Relaxed structures: Hf2Zr5C7

One point defect at a time was put into Hf2Zr5C7: C vacancy (site 3 of 4); Hf vacancy. The perfect cell has 42 atoms. Its lattice was held, and the atoms relaxed.

Hf2Zr5C7 (R-3m), relaxed in r2SCAN:
{"group": "R-3m", "cell": {"a": 3.317, "c": 56.888}, "sites": [["C", "3b", 0, 0, 0.5], ["C", "6c", 0, 0, 0.0719], ["C", "6c", 0, 0, 0.2134], ["C", "6c", 0, 0, 0.3573], ["Hf", "6c", 0, 0, 0.1432], ["Zr", "3a", 0, 0, 0], ["Zr", "6c", 0, 0, 0.2854], ["Zr", "6c", 0, 0, 0.4292]]}

Hf2Zr5C7 (R-3m), relaxed in PBEsol:
{"group": "R-3m", "cell": {"a": 3.289, "c": 56.389}, "sites": [["C", "3b", 0, 0, 0.5], ["C", "6c", 0, 0, 0.0719], ["C", "6c", 0, 0, 0.2135], ["C", "6c", 0, 0, 0.3573], ["Hf", "6c", 0, 0, 0.1432], ["Zr", "3a", 0, 0, 0], ["Zr", "6c", 0, 0, 0.2854], ["Zr", "6c", 0, 0, 0.4291]]}

A neutral C vacancy (site 3 of 4) in Hf2Zr5C7 (R-3m), 42-atom cell, relaxed in r2SCAN:
41
Lattice="0 5.7457 0 4.9759 2.8728 0 -1.6586 -0.9576 -18.9628" pbc="T T T"
C 1.658 0.959 -17.59
C 0 3.831 -17.59
C 3.318 3.829 -17.59
Zr 0 0 -16.292
Zr 1.659 2.873 -16.292
Zr 3.317 5.746 -16.255
C 0.009 1.91 -14.84
C 3.317 1.926 -14.84
C 1.65 4.783 -14.841
Zr 1.582 1.002 -13.576
Zr 3.317 3.742 -13.576
Zr 0.077 3.875 -13.576
C 0 0 -12.141
C 1.659 2.873 -12.141
Hf 0.085 1.866 -10.753
Hf 3.317 2.013 -10.753
Hf 1.574 4.739 -10.752
C 1.656 0.959 -9.514
C 0.002 3.832 -9.514
C 3.317 3.828 -9.514
Hf 0 0 -8.088
Hf 1.659 2.873 -8.088
Hf 3.317 5.746 -8.137
C 0.003 1.913 -6.834
C 3.317 1.919 -6.834
C 1.657 4.787 -6.834
Zr -0.002 3.829 -5.429
Zr 3.317 3.833 -5.429
Zr 1.661 6.702 -5.429
C 0 0 -4.091
C 1.659 2.873 -4.091
C 3.317 5.746 -4.096
Zr 0.001 1.914 -2.724
Zr 3.317 1.916 -2.724
Zr 1.658 4.788 -2.724
C 1.659 0.958 -1.363
C 0 3.83 -1.359
C 3.317 3.831 -1.363
Zr 1.657 2.874 -0.018
Zr 0 5.744 -0.018
Zr 3.319 5.747 -0.019

A neutral C vacancy (site 3 of 4) in Hf2Zr5C7 (R-3m), 42-atom cell, relaxed in PBEsol:
41
Lattice="0 5.697 0 4.9338 2.8485 0 -1.6446 -0.9495 -18.7963" pbc="T T T"
C 1.644 0.951 -17.441
C 0 3.798 -17.441
C 3.29 3.797 -17.441
Zr 0 0 -16.143
Zr 1.644 2.849 -16.143
Zr 3.289 5.697 -16.11
C 0.011 1.893 -14.718
C 3.29 1.912 -14.718
C 1.633 4.741 -14.718
Zr 1.575 0.99 -13.453
Zr 3.289 3.717 -13.453
Zr 0.07 3.838 -13.454
C 0 0 -12.039
C 1.645 2.848 -12.039
Hf 0.076 1.855 -10.665
Hf 3.289 1.987 -10.665
Hf 1.569 4.704 -10.664
C 1.64 0.952 -9.425
C 0.005 3.801 -9.425
C 3.289 3.793 -9.425
Hf 3.289 5.697 -8.065
Hf 0 0 -8.024
Hf 1.645 2.849 -8.024
C 0.002 1.897 -6.764
C 3.289 1.902 -6.764
C 1.643 4.747 -6.764
Zr -0.002 3.797 -5.384
Zr 3.289 3.8 -5.385
Zr 1.647 6.645 -5.385
C 0 0 -4.051
C 1.645 2.849 -4.051
C 3.289 5.697 -4.054
Zr 0 1.899 -2.699
Zr 3.289 1.899 -2.699
Zr 1.644 4.747 -2.699
C 1.645 0.949 -1.351
C 3.289 3.798 -1.351
C 0 3.798 -1.349
Zr 1.643 2.849 -0.015
Zr 0 5.695 -0.015
Zr 3.291 5.698 -0.015

A neutral Hf vacancy in Hf2Zr5C7 (R-3m), 42-atom cell, relaxed in r2SCAN:
41
Lattice="0 5.7457 0 4.9759 2.8728 0 -1.6586 -0.9576 -18.9628" pbc="T T T"
Zr 3.317 1.915 -18.951
C 1.658 0.957 -17.593
C 0 3.83 -17.592
C 3.317 3.831 -17.592
Zr 0.017 0.01 -16.222
Zr 1.641 2.883 -16.222
Zr 3.318 5.726 -16.222
C 0 1.915 -14.89
C 1.659 4.788 -14.89
C 3.317 1.915 -14.824
Zr 1.682 0.971 -13.464
Zr -0.024 3.844 -13.464
Zr 3.317 3.803 -13.464
C 0.115 0.066 -12.196
C 1.544 2.94 -12.196
C 3.318 5.613 -12.196
Hf 0 1.915 -10.812
Hf 1.659 4.788 -10.812
C 1.553 0.896 -9.425
C 0.106 3.769 -9.424
C 3.317 3.953 -9.424
Hf -0.029 -0.017 -8.194
Hf 1.688 2.856 -8.194
Hf 3.318 5.779 -8.194
C 3.317 1.915 -6.876
C 0 1.915 -6.803
C 1.658 4.788 -6.803
Zr 1.64 0.947 -5.466
Zr 0.019 3.819 -5.466
Zr 3.317 3.853 -5.466
C 0 0 -4.098
C 1.659 2.873 -4.099
C 3.317 5.745 -4.099
Zr 0 1.915 -2.724
Zr 3.318 1.916 -2.74
Zr 1.658 4.788 -2.724
C 1.658 0.957 -1.364
C 0.002 3.828 -1.364
C 3.316 3.833 -1.364
Zr 1.659 2.873 -0.002
Zr 3.317 5.746 -0.002

A neutral Hf vacancy in Hf2Zr5C7 (R-3m), 42-atom cell, relaxed in PBEsol:
41
Lattice="0 5.697 0 4.9338 2.8485 0 -1.6446 -0.9495 -18.7963" pbc="T T T"
Zr 3.289 1.899 -18.787
C 1.644 0.949 -17.437
C 0.001 3.798 -17.437
C 3.289 3.799 -17.437
Zr 0.014 0.008 -16.085
Zr 1.63 2.857 -16.085
Zr 3.289 5.68 -16.085
C 0 1.899 -14.752
C 1.645 4.748 -14.752
C 3.289 1.899 -14.697
Zr 1.665 0.961 -13.356
Zr -0.021 3.81 -13.356
Zr 3.289 3.774 -13.356
C 0.101 0.058 -12.083
C 1.544 2.907 -12.084
C 3.29 5.581 -12.084
Hf 0 1.899 -10.719
Hf 1.645 4.748 -10.719
C 1.552 0.896 -9.352
C 0.093 3.744 -9.352
C 3.289 3.905 -9.352
Hf -0.025 -0.015 -8.114
Hf 1.67 2.834 -8.114
Hf 3.289 5.727 -8.114
C 3.289 1.899 -6.81
C 0 1.899 -6.749
C 1.644 4.748 -6.749
Zr 1.629 0.94 -5.412
Zr 0.016 3.788 -5.412
Zr 3.289 3.817 -5.412
C 0 0 -4.061
C 1.644 2.849 -4.062
C 3.289 5.696 -4.062
Zr 0 1.899 -2.699
Zr 3.29 1.899 -2.711
Zr 1.644 4.748 -2.699
C 1.644 0.949 -1.351
C 0.001 3.796 -1.351
C 3.288 3.8 -1.351
Zr 1.645 2.848 -0.002
Zr 3.289 5.698 -0.002
